Relaxed structures: LaRhPt

In LaRhPt, every La atom was replaced by Y or Lu. Each began in the structure of LaRhPt, and the atoms and the lattice relaxed within its symmetry.

LaRhPt (Imma), relaxed in PBEsol (our DFT code):
{"group": "Imma", "cell": {"a": 5.386, "b": 5.445, "c": 7.66}, "sites": [["La", "4e", 0, 0.25, 0.6262], ["Pt", "4c", 0.25, 0.25, 0.25], ["Rh", "4a", 0, 0, 0]]}

LaRhPt (Imma), relaxed in r2SCAN+SOC (our DFT code):
{"group": "Imma", "cell": {"a": 5.422, "b": 5.508, "c": 7.737}, "sites": [["La", "4e", 0, 0.25, 0.6255], ["Pt", "4c", 0.25, 0.25, 0.25], ["Rh", "4a", 0, 0, 0]]}

LaRhPt (Imma), relaxed in optB88-vdW (CP2K):
{"group": "Imma", "cell": {"a": 5.495, "b": 5.551, "c": 7.823}, "sites": [["La", "4e", 0, 0.25, 0.6257], ["Pt", "4c", 0.25, 0.25, 0.25], ["Rh", "4a", 0, 0, 0]]}

YRhPt (Imma), relaxed in PBEsol (our DFT code):
{"group": "Imma", "cell": {"a": 5.303, "b": 5.322, "c": 7.527}, "sites": [["Pt", "4a", 0, 0, 0], ["Rh", "4d", 0.25, 0.25, 0.75], ["Y", "4e", 0, 0.25, 0.3758]]}

YRhPt (Imma), relaxed in r2SCAN+SOC (our DFT code):
{"group": "Imma", "cell": {"a": 5.345, "b": 5.352, "c": 7.578}, "sites": [["Pt", "4b", 0, 0, 0.5], ["Rh", "4d", 0.25, 0.25, 0.75], ["Y", "4e", 0, 0.25, 0.1244]]}

YRhPt (Imma), relaxed in optB88-vdW (CP2K):
{"group": "Imma", "cell": {"a": 5.373, "b": 5.395, "c": 7.634}, "sites": [["Pt", "4a", 0, 0, 0], ["Rh", "4d", 0.25, 0.25, 0.75], ["Y", "4e", 0, 0.25, 0.3758]]}

LuRhPt (Imma), relaxed in PBEsol (our DFT code):
{"group": "Imma", "cell": {"a": 5.245, "b": 5.282, "c": 7.46}, "sites": [["Lu", "4e", 0, 0.25, 0.376], ["Pt", "4a", 0, 0, 0], ["Rh", "4d", 0.25, 0.25, 0.75]]}

LuRhPt (Imma), relaxed in r2SCAN+SOC (our DFT code):
{"group": "Imma", "cell": {"a": 5.274, "b": 5.305, "c": 7.5}, "sites": [["Lu", "4e", 0, 0.25, 0.3758], ["Pt", "4a", 0, 0, 0], ["Rh", "4d", 0.25, 0.25, 0.75]]}

YRhPt (Imma), held on the lattice of LaRhPt, relaxed in r2SCAN (our DFT code):
{"group": "Imma", "cell": {"a": 5.433, "b": 5.501, "c": 7.736}, "sites": [["Pt", "4c", 0.25, 0.25, 0.25], ["Rh", "4a", 0, 0, 0], ["Y", "4e", 0, 0.25, 0.6248]]}

YRhPt (Imma), held on the lattice of LaRhPt, relaxed in PBEsol (our DFT code):
{"group": "Imma", "cell": {"a": 5.386, "b": 5.445, "c": 7.66}, "sites": [["Pt", "4c", 0.25, 0.25, 0.25], ["Rh", "4a", 0, 0, 0], ["Y", "4e", 0, 0.25, 0.6249]]}

YRhPt (Imma), held on the lattice of LaRhPt, relaxed in r2SCAN+SOC (our DFT code):
{"group": "Imma", "cell": {"a": 5.422, "b": 5.509, "c": 7.737}, "sites": [["Pt", "4c", 0.25, 0.25, 0.25], ["Rh", "4a", 0, 0, 0], ["Y", "4e", 0, 0.25, 0.6242]]}
